Relaxed structures: CoNiB2

Films of CoNiB2 with (010) faces were cut to different thicknesses. Each has the bulk's composition, and bare surfaces. Indices refer to the conventional cell of the ordered crystal (Amm2). The in-plane lattice was held at the bulk's, and all atoms relaxed.

CoNiB2 (Amm2), relaxed in PBE (VASP):
{"group": "Amm2", "cell": {"a": 2.989, "b": 2.922, "c": 7.27}, "sites": [["B", "2a", 0, 0, 0.5686], ["B", "2b", 0.5, 0, 0.429], ["Co", "2a", 0, 0, 0.8572], ["Ni", "2b", 0.5, 0, 0.1452]]}

The (010) surface of CoNiB2 (Amm2), 4.4 Å film, relaxed in PBE (VASP):
12
Lattice="7.2704 0 0 0 2.9889 0 0 0 15.922" pbc="T T F"
B 0.478 0 6.538
Co 2.541 0 6.646
Ni 4.721 1.494 6.621
B 6.806 1.494 6.579
B 4.183 0 7.961
Co 6.238 0 7.961
Ni 1.044 1.494 7.961
B 3.065 1.494 7.961
Co 2.541 0 9.276
Ni 4.721 1.494 9.301
B 6.806 1.494 9.343
B 0.478 0 9.384

The (010) surface of CoNiB2 (Amm2), 5.8 Å film, relaxed in PBE (VASP):
16
Lattice="7.2704 0 0 0 2.9889 0 0 0 17.383" pbc="T T F"
B 0.454 0 6.561
Co 2.478 0 6.631
Ni 4.76 1.494 6.586
B 6.85 1.494 6.615
B 4.16 0 7.833
B 3.076 1.494 7.819
Co 6.273 0 7.96
Ni 1.03 1.494 8.084
Ni 4.665 1.494 9.299
Co 2.638 0 9.423
B 0.525 0 9.55
B 6.711 1.494 9.564
B 4.089 0 10.822
Co 6.114 0 10.752
Ni 1.125 1.494 10.797
B 3.215 1.494 10.768

The (010) surface of CoNiB2 (Amm2), 7.3 Å film, relaxed in PBE (VASP):
20
Lattice="7.2704 0 0 0 2.9889 0 0 0 18.8441" pbc="T T F"
B 0.451 0 6.526
Co 2.507 0 6.644
Ni 4.737 1.494 6.616
B 6.843 1.494 6.575
B 4.158 0 7.886
Co 6.251 0 7.948
B 3.083 1.494 7.877
Ni 1.041 1.494 8.044
B 0.503 0 9.422
Co 2.659 0 9.422
Ni 4.679 1.494 9.422
B 6.721 1.494 9.422
Ni 1.041 1.494 10.8
Co 6.251 0 10.897
B 4.158 0 10.958
B 3.083 1.494 10.967
Co 2.507 0 12.2
Ni 4.737 1.494 12.228
B 0.451 0 12.318
B 6.843 1.494 12.269

The (010) surface of CoNiB2 (Amm2), 8.8 Å film, relaxed in PBE (VASP):
24
Lattice="7.2704 0 0 0 2.9889 0 0 0 20.3051" pbc="T T F"
B 0.449 0 6.541
Ni 4.753 1.494 6.607
B 6.848 1.494 6.593
Co 2.488 0 6.652
B 4.163 0 7.862
B 3.084 1.494 7.85
Co 6.26 0 7.96
Ni 1.034 1.494 8.072
Co 2.621 0 9.412
Ni 4.684 1.494 9.387
B 0.5 0 9.461
B 6.738 1.494 9.471
B 4.135 0 10.845
B 3.102 1.494 10.834
Co 6.257 0 10.893
Ni 1.048 1.494 10.918
Ni 4.669 1.494 12.233
Co 2.625 0 12.345
B 0.528 0 12.443
B 6.72 1.494 12.455
Co 6.123 0 13.653
Ni 1.118 1.494 13.698
B 3.213 1.494 13.712
B 4.084 0 13.764
